Relaxed structures: RuIr3O8

Biaxial strain was applied to RuIr3O8 in the (11-20) plane. Positive strain is tensile. Indices refer to the conventional cell of the ordered crystal (R-3). On the cubic axes of the simpler crystal in which Ru and Ir aren't told apart, (11-20) is of the type {110}. The atoms and the rest of the lattice relaxed, so that the only stress is the imposed one.

RuIr3O8 (R-3), +1% biaxial strain in the (11-20) plane, relaxed in PBE (VASP):
{"group": "P-1", "cell": {"a": 4.924, "b": 4.925, "c": 4.967, "alpha": 89.99, "beta": 89.97, "gamma": 89.02}, "sites": [["Ir", "1b", 0, 0, 0.5], ["Ir", "1c", 0, 0.5, 0], ["Ir", "1d", 0.5, 0, 0], ["O", "2i", 0.1501, 0.1495, 0.8478], ["O", "2i", 0.1527, 0.648, 0.6518], ["O", "2i", 0.3495, 0.153, 0.3505], ["O", "2i", 0.3508, 0.6507, 0.1529], ["Ru", "1h", 0.5, 0.5, 0.5]]}

RuIr3O8 (R-3), +2% biaxial strain in the (11-20) plane, relaxed in PBE (VASP):
{"group": "P-1", "cell": {"a": 4.931, "b": 4.932, "c": 5.016, "alpha": 90.0, "beta": 89.96, "gamma": 88.03}, "sites": [["Ir", "1b", 0, 0, 0.5], ["Ir", "1c", 0, 0.5, 0], ["Ir", "1d", 0.5, 0, 0], ["O", "2i", 0.1502, 0.1488, 0.846], ["O", "2i", 0.153, 0.6474, 0.6535], ["O", "2i", 0.349, 0.1534, 0.3498], ["O", "2i", 0.3506, 0.6514, 0.1534], ["Ru", "1h", 0.5, 0.5, 0.5]]}

RuIr3O8 (R-3), +3% biaxial strain in the (11-20) plane, relaxed in PBE (VASP):
{"group": "P-1", "cell": {"a": 4.94, "b": 4.94, "c": 5.065, "alpha": 90.0, "beta": 90.04, "gamma": 92.93}, "sites": [["Ir", "1b", 0, 0, 0.5], ["Ir", "1c", 0, 0.5, 0], ["Ir", "1d", 0.5, 0, 0], ["O", "2i", 0.1504, 0.8517, 0.1558], ["O", "2i", 0.1535, 0.3531, 0.3448], ["O", "2i", 0.3486, 0.8463, 0.6511], ["O", "2i", 0.3503, 0.3479, 0.8461], ["Ru", "1h", 0.5, 0.5, 0.5]]}

RuIr3O8 (R-3), +3% biaxial strain in the (11-20) plane, other dimensions held, relaxed in PBE (VASP):
{"group": "P-1", "cell": {"a": 4.992, "b": 4.992, "c": 5.065, "alpha": 89.98, "beta": 89.98, "gamma": 88.33}, "sites": [["Ir", "1b", 0, 0, 0.5], ["Ir", "1c", 0, 0.5, 0], ["Ir", "1d", 0.5, 0, 0], ["O", "2i", 0.1509, 0.1521, 0.8454], ["O", "2i", 0.1541, 0.3477, 0.3484], ["O", "2i", 0.3474, 0.6507, 0.8457], ["O", "2i", 0.3507, 0.8456, 0.3459], ["Ru", "1h", 0.5, 0.5, 0.5]]}
